Relaxed structures: PtNiAl3

Hydrostatic pressure was applied to PtNiAl3. The atoms and the lattice relaxed at each pressure.

PtNiAl3 (P3m1), relaxed in TPSS (VASP):
{"group": "P3m1", "cell": {"a": 4.121, "c": 5.064}, "sites": [["Al", "1a", 0, 0, 0.3641], ["Al", "1b", "1/3", "2/3", 0.9768], ["Al", "1c", "2/3", "1/3", 0.6525], ["Ni", "1a", 0, 0, 0.8497], ["Pt", "1c", "2/3", "1/3", 0.1568]]}

PtNiAl3 (P3m1), at 4 GPa, relaxed in r2SCAN (VASP):
{"group": "P3m1", "cell": {"a": 4.076, "c": 5.008}, "sites": [["Al", "1a", 0, 0, 0.3637], ["Al", "1b", "1/3", "2/3", 0.9782], ["Al", "1c", "2/3", "1/3", 0.6528], ["Ni", "1a", 0, 0, 0.8475], ["Pt", "1c", "2/3", "1/3", 0.1578]]}

PtNiAl3 (P3m1), at 4 GPa, relaxed in PBEsol (VASP):
{"group": "P3m1", "cell": {"a": 4.072, "c": 5.005}, "sites": [["Al", "1a", 0, 0, 0.3642], ["Al", "1b", "1/3", "2/3", 0.9783], ["Al", "1c", "2/3", "1/3", 0.6521], ["Ni", "1a", 0, 0, 0.8488], ["Pt", "1c", "2/3", "1/3", 0.1566]]}

PtNiAl3 (P3m1), at 4 GPa, relaxed in TPSS (VASP):
{"group": "P3m1", "cell": {"a": 4.083, "c": 5.028}, "sites": [["Al", "1a", 0, 0, 0.3654], ["Al", "1b", "1/3", "2/3", 0.9745], ["Al", "1c", "2/3", "1/3", 0.6526], ["Ni", "1a", 0, 0, 0.8499], ["Pt", "1c", "2/3", "1/3", 0.1575]]}

PtNiAl3 (P3m1), at 4 GPa, relaxed in LDA (SIESTA):
{"group": "P3m1", "cell": {"a": 4.042, "c": 4.974}, "sites": [["Al", "1a", 0, 0, 0.3656], ["Al", "1b", "1/3", "2/3", 0.9754], ["Al", "1c", "2/3", "1/3", 0.6534], ["Ni", "1a", 0, 0, 0.8489], ["Pt", "1c", "2/3", "1/3", 0.1567]]}

PtNiAl3 (P3m1), at 8 GPa, relaxed in r2SCAN (VASP):
{"group": "P3m1", "cell": {"a": 4.043, "c": 4.977}, "sites": [["Al", "1a", 0, 0, 0.3648], ["Al", "1b", "1/3", "2/3", 0.9762], ["Al", "1c", "2/3", "1/3", 0.6528], ["Ni", "1a", 0, 0, 0.8477], ["Pt", "1c", "2/3", "1/3", 0.1584]]}

PtNiAl3 (P3m1), at 8 GPa, relaxed in PBEsol (VASP):
{"group": "P3m1", "cell": {"a": 4.039, "c": 4.973}, "sites": [["Al", "1a", 0, 0, 0.3654], ["Al", "1b", "1/3", "2/3", 0.9761], ["Al", "1c", "2/3", "1/3", 0.6522], ["Ni", "1a", 0, 0, 0.8491], ["Pt", "1c", "2/3", "1/3", 0.1572]]}

PtNiAl3 (P3m1), at 8 GPa, relaxed in TPSS (VASP):
{"group": "P3m1", "cell": {"a": 4.05, "c": 4.994}, "sites": [["Al", "1a", 0, 0, 0.3666], ["Al", "1b", "1/3", "2/3", 0.9724], ["Al", "1c", "2/3", "1/3", 0.6527], ["Ni", "1a", 0, 0, 0.8501], ["Pt", "1c", "2/3", "1/3", 0.1582]]}

PtNiAl3 (P3m1), at 8 GPa, relaxed in LDA (SIESTA):
{"group": "P3m1", "cell": {"a": 4.012, "c": 4.943}, "sites": [["Al", "1a", 0, 0, 0.3667], ["Al", "1b", "1/3", "2/3", 0.9734], ["Al", "1c", "2/3", "1/3", 0.6534], ["Ni", "1a", 0, 0, 0.8492], ["Pt", "1c", "2/3", "1/3", 0.1573]]}

PtNiAl3 (P3m1), at 12 GPa, relaxed in r2SCAN (VASP):
{"group": "P3m1", "cell": {"a": 4.014, "c": 4.948}, "sites": [["Al", "1a", 0, 0, 0.3659], ["Al", "1b", "1/3", "2/3", 0.9743], ["Al", "1c", "2/3", "1/3", 0.6529], ["Ni", "1a", 0, 0, 0.8479], ["Pt", "1c", "2/3", "1/3", 0.159]]}

PtNiAl3 (P3m1), at 12 GPa, relaxed in PBEsol (VASP):
{"group": "P3m1", "cell": {"a": 4.009, "c": 4.944}, "sites": [["Al", "1a", 0, 0, 0.3665], ["Al", "1b", "1/3", "2/3", 0.9742], ["Al", "1c", "2/3", "1/3", 0.6523], ["Ni", "1a", 0, 0, 0.8493], ["Pt", "1c", "2/3", "1/3", 0.1578]]}

PtNiAl3 (P3m1), at 12 GPa, relaxed in TPSS (VASP):
{"group": "P3m1", "cell": {"a": 4.019, "c": 4.964}, "sites": [["Al", "1a", 0, 0, 0.3677], ["Al", "1b", "1/3", "2/3", 0.9705], ["Al", "1c", "2/3", "1/3", 0.6528], ["Ni", "1a", 0, 0, 0.8504], ["Pt", "1c", "2/3", "1/3", 0.1587]]}

PtNiAl3 (P3m1), at 12 GPa, relaxed in LDA (SIESTA):
{"group": "P3m1", "cell": {"a": 3.983, "c": 4.915}, "sites": [["Al", "1a", 0, 0, 0.3678], ["Al", "1b", "1/3", "2/3", 0.9717], ["Al", "1c", "2/3", "1/3", 0.6534], ["Ni", "1a", 0, 0, 0.8493], ["Pt", "1c", "2/3", "1/3", 0.1579]]}

PtNiAl3 (P3m1), at 16 GPa, relaxed in r2SCAN (VASP):
{"group": "P3m1", "cell": {"a": 3.987, "c": 4.922}, "sites": [["Al", "1a", 0, 0, 0.3668], ["Al", "1b", "1/3", "2/3", 0.9726], ["Al", "1c", "2/3", "1/3", 0.653], ["Ni", "1a", 0, 0, 0.8481], ["Pt", "1c", "2/3", "1/3", 0.1595]]}

PtNiAl3 (P3m1), at 16 GPa, relaxed in PBEsol (VASP):
{"group": "P3m1", "cell": {"a": 3.982, "c": 4.917}, "sites": [["Al", "1a", 0, 0, 0.3675], ["Al", "1b", "1/3", "2/3", 0.9723], ["Al", "1c", "2/3", "1/3", 0.6524], ["Ni", "1a", 0, 0, 0.8495], ["Pt", "1c", "2/3", "1/3", 0.1583]]}

PtNiAl3 (P3m1), at 16 GPa, relaxed in TPSS (VASP):
{"group": "P3m1", "cell": {"a": 3.992, "c": 4.937}, "sites": [["Al", "1a", 0, 0, 0.3686], ["Al", "1b", "1/3", "2/3", 0.9687], ["Al", "1c", "2/3", "1/3", 0.6528], ["Ni", "1a", 0, 0, 0.8506], ["Pt", "1c", "2/3", "1/3", 0.1593]]}

PtNiAl3 (P3m1), at 16 GPa, relaxed in LDA (SIESTA):
{"group": "P3m1", "cell": {"a": 3.957, "c": 4.889}, "sites": [["Al", "1a", 0, 0, 0.3687], ["Al", "1b", "1/3", "2/3", 0.9701], ["Al", "1c", "2/3", "1/3", 0.6534], ["Ni", "1a", 0, 0, 0.8495], ["Pt", "1c", "2/3", "1/3", 0.1584]]}
